Computed properties of Nb3VRh4 (I4/mmm)

This crystal was modelled from NbRh (P4/mmm) by replacing 25% of the Nb by V in an ordered pattern.

Structure relaxed by r2SCAN in a DFT program. Relaxed separately: the hybrid HSE06, PBEsol and the machine-learned potential PET-OMat-S.

Computing times, on virtual CPUs of a shared AMD EPYC server
Method | k-points | One run
r2SCAN | 9×9×9 | 57 s on 1 CPU
PBEsol | 9×9×9 | 34 s on 1 CPU
r2SCAN (second run) | 9×9×9 | 68 s on 1 CPU
HSE06 | 7×7×7 | 44 s on 6 CPUs
PET-OMat-S | n/a | under 1 s on 1 CPU
One run is the wall time to compute the 8-atom cell from scratch, at fixed geometry with those k-points, plus any analysis of its bands, orbitals and charges, which differs between methods.

HSE06 tends to make a metal's bands too wide and its moments too large, so a GGA is often nearer to measurement. The density of states is a broadened average over interpolated bands, and can be 20% or more from the value at the Fermi level itself.

The crystal is tetragonal, I4/mmm (No. 139), with a = 5.632 Å, c = 7.618 Å. Its sites are V 2a (0, 0, 0); Nb 2b (0, 0, 1/2), 4c (0, 1/2, 0); Rh 8f (1/4, 1/4, 1/4).

Property | Method and value
Formation energy (eV/atom) | r2SCAN gives −0.421, HSE06 gives −0.516, PBEsol gives −0.397, PET-OMat-S gives −0.363
Volume per atom (Å³) | r2SCAN gives 15.10, HSE06 gives 14.91, PBEsol gives 14.82, PET-OMat-S gives 15.49
Bulk modulus (GPa) | r2SCAN gives 239, HSE06 gives 246, PBEsol gives 246, PET-OMat-S gives 206
Density of states within 0.4 eV of E_F (states/eV per atom) | r2SCAN gives 0.89, HSE06 gives 0.72, PBEsol gives 0.92
Shear modulus (GPa) | r2SCAN gives 85, HSE06 gives 88, PBEsol gives 93, PET-OMat-S gives 76
Debye temperature from elasticity (K) | r2SCAN gives 390, HSE06 gives 397, PBEsol gives 406, PET-OMat-S gives 371

It has no band gap in r2SCAN, and the states at the Fermi level are mainly Nb d, V d and Rh d. It has none in HSE06 either.

At 0 K, PBEsol finds no imaginary vibration at the zone centre. Its r2SCAN energy of mixing from NbRh and VRh in the P4/mmm structure is +20 meV/atom.